Crystal record: Hg6SSe2Te3 (P3m1)

Hg6SSe2Te3 was built from Cd6SSe2Te3 (P3m1; itself made from Cd2SeTe by substitution) by replacing Cd by Hg.

We optimised the atoms and lattice with plane-wave PBEsol in GPAW, keeping the symmetry. We then ran the hybrid PBE0 (VASP) on the result. For comparison we relaxed it with the machine-learned potential PET-OMat-S.

Computing times, on virtual CPUs of a shared server
Method | k-points | One run
PBEsol (GPAW) | 7×7×1 | 2.9 min on 6 CPUs
PBE0 (VASP) | 4×4×1 | not given
PET-OMat-S | n/a | under 1 s on 1 CPU
One run is the wall time to compute the 12-atom cell from scratch, at fixed geometry with those k-points, plus any analysis of its bands, orbitals and charges, which differs between methods.

Spin-orbit coupling is left out of the properties listed below, though the crystal holds Hg and Te. The formation energy's elemental references include the S8 molecule. A review of the runs doubts the band gap from PBE0 (VASP), as the k-mesh, or the interpolation on it, may be too coarse.

The crystal is trigonal (P3m1). Its primitive cell in extended XYZ format, in Å:
12
Lattice="4.4497 0 0 -2.2248 -3.8535 0 0 0 -21.8112" pbc="T T T"
S 0 -2.569 -17.299
Se 0 0 -2.688
Se 2.225 -1.285 -10.042
Hg 0 0 -0.041
Hg 0 0 -10.879
Hg 0 -2.569 -14.755
Hg 0 -2.569 -3.522
Hg 2.225 -1.285 -7.396
Hg 2.225 -1.285 -17.977
Te 0 0 -13.687
Te 0 -2.569 -6.333
Te 2.225 -1.285 -20.795

Method | Band gap (eV) | Formation energy (eV/atom) | Volume per atom (Å³) | Bulk modulus (GPa)
PBEsol | 0.00 | −0.177 | 31.17 | n/a
PBE0 | 0.50 | n/a | n/a | n/a
PET-OMat-S | n/a | −0.145 | 33.23 | 36

It has no band gap in PBEsol.

At 0 K, PET-OMat-S finds no imaginary vibration in a supercell of 48 atoms.